WNb2Al (P4/mmm)

This crystal was built from TaNb2Al (P4/mmm) by replacing Ta by W.

How was it computed?
The geometry is from r2SCAN (our DFT code, 500 eV cutoff) under symmetry constraints. Values from the hybrid HSE06 (our DFT code) follow a separate relaxation.

Computing times, on virtual CPUs of a shared AMD EPYC server
Method | k-points | One run
r2SCAN (our DFT code) | 12×12×7 | 32 s on 1 CPU
MS0 (VASP) | 12×12×7 | not given
r2SCAN+SOC (our DFT code) | 12×12×7 | 52 s on 1 CPU
HSE06 (our DFT code) | 10×10×6 | 31 s on 4 CPUs
PBEsol+DMFT (w2dynamics) | 14×14×8 | not given
One run is the wall time to compute the 4-atom cell from scratch, at fixed geometry with those k-points, plus any analysis of its bands, orbitals and charges, which differs between methods. DMFT's k-points and times are for primitive cells, which can have fewer atoms, and one run covers its bands and all the iterations of its loop.

The plasma energy is the unscreened one, from the bands' slopes on the Fermi surface, which was sampled on a fine grid of its own, and not on the k-mesh. It is not the plasmon's energy, which is shifted by transitions between bands. Among metals that have been measured, Drude fits to optical data mostly come within 10% of such values for simple and noble metals. They are up to about 40% lower for transition metals and their compounds, and lower still for strongly correlated ones. The mean over directions is a root mean square. Spin-orbit coupling can matter with W: in tests on metals with 5d elements, it lowered the plasma energy by 5% typically and 17% at most. The resistivity is only the part that phonons cause in a perfect, ordered crystal, by the Boltzmann equation with harmonic phonons and no thermal expansion. In tests, half of 74 compounds measured 1.1 to 2 times r2SCAN's value, or 1.2 to 2.1 times PBEsol's, in part from their defects. A quarter measured more, carbides often several times as much, and a few about a third less than was computed. Spin-orbit coupling is left out, and can matter with W: in tests with Ta, W, Re, Ir and Pt, leaving it out put the resistivity 4 to 36% low. The mean over directions is the inverse of the mean conductivity, and is near a polycrystal's value. HSE06 tends to make a metal's bands too wide and its moments too large, so a GGA is often nearer to measurement.

What does the calculation predict?
Property | Method and value
Formation energy (eV/atom) | r2SCAN gives −0.147, HSE06 gives −0.164
Volume per atom (Å³) | r2SCAN gives 16.89, HSE06 gives 16.76
Resistivity from phonons at 300 K (mean over directions), in μΩ cm | r2SCAN gives 33.6
Drude plasma energy (mean over directions), in eV | r2SCAN gives 3.79

It has no band gap in r2SCAN, and the states at the Fermi level are mainly Nb d. It has none in HSE06 either. Dynamical mean-field theory (PBEsol+DMFT in w2dynamics; U = 3 eV and J = 0.48 eV on Nb d) describes the paramagnet at 600 K. Such results depend on U and J. The paramagnet is a Fermi liquid. It has a mass enhancement of 1.1 and no large unscreened d moment.

What is known of its stability?
At 0 K, r2SCAN finds no imaginary vibration in a supercell of 128 atoms.

Where are the atoms?
The crystal is tetragonal (P4/mmm). Its primitive cell in extended XYZ format, in Å:
4
Lattice="3.3353 0 0 0 3.3353 0 0 0 6.0741" pbc="T T T"
Al 0 0 3.037
Nb 1.668 1.668 1.495
Nb 1.668 1.668 4.579
W 0 0 0